Relaxed structures: CuAuClI

In CuAuClI, every Cl atom was replaced by F or Br. Each began in the structure of CuAuClI, and the atoms and the lattice relaxed within its symmetry.

CuAuClI (Pmm2), unstable to distortion according to a learned potential, relaxed in PBEsol (Quantum ESPRESSO):
{"group": "Pmm2", "cell": {"a": 4.151, "b": 4.166, "c": 5.867}, "sites": [["Au", "1d", 0.5, 0.5, 0.8919], ["Cl", "1c", 0.5, 0, 0.1617], ["Cu", "1a", 0, 0, 0.3469], ["I", "1b", 0, 0.5, 0.5995]]}

CuAuBrI (Pmm2), held on the lattice of CuAuClI, relaxed in PBEsol (Quantum ESPRESSO):
{"group": "Pmm2", "cell": {"a": 4.15, "b": 4.167, "c": 5.866}, "sites": [["Au", "1d", 0.5, 0.5, 0.884], ["Br", "1c", 0.5, 0, 0.1554], ["Cu", "1a", 0, 0, 0.3624], ["I", "1b", 0, 0.5, 0.5983]]}
